Computed properties of V3WSi8 (Immm)

V3WSi8 was derived from WSi2 (I4/mmm) by replacing 75% of the W by Mo in an ordered pattern, then replacing Mo by V.

Method
PBE: plane-wave DFT, gave the structure
MACE-MPA-0: machine-learned potential, relaxed for itself

Computing times, on virtual CPUs of a shared Intel Xeon (Granite Rapids) server
Method | k-points | One run
PBE | 8×8×8 | 1.9 min on 1 CPU
r2SCAN | 8×8×8 | 3.8 min on 2 CPUs
MACE-MPA-0 | n/a | under 1 s on 1 CPU
One run is the wall time to compute the 12-atom cell from scratch, at fixed geometry with those k-points, plus any analysis of its bands, orbitals and charges, which differs between methods.

The density of states is a broadened average over interpolated bands, and can be 20% or more from the value at the Fermi level itself.

Structure
The crystal is orthorhombic (Immm). Its primitive cell in fractional coordinates:
a, b, c = 4.477, 6.352, 6.352 Å; α, β, γ = 89.59°, 110.64°, 110.64°
Si 0.8326 0.0826 0.5826
Si 0.8391 0.5891 0.0891
Si 0.3339 0.3379 0.3299
Si 0.3339 0.8299 0.8379
Si 0.1609 0.9109 0.4109
Si 0.1674 0.4174 0.9174
Si 0.6661 0.1621 0.1701
Si 0.6661 0.6701 0.6621
V 0 0 0
V 0 0.5 0.5
V 0.5 0.75 0.25
W 0.5 0.25 0.75

Stability
At 0 K, MACE-MPA-0 finds no imaginary vibration in a supercell of 24 atoms.

Properties
Property | Method and value
Formation energy (eV/atom) | PBE gives −0.406, MACE-MPA-0 gives −0.412
Volume per atom (Å³) | PBE gives 13.07, MACE-MPA-0 gives 12.95
Bulk modulus (GPa) | MACE-MPA-0 gives 210
Density of states within 0.4 eV of E_F (states/eV per atom) | PBE gives 0.38

It has no band gap in PBE, and the states at the Fermi level are mainly V d.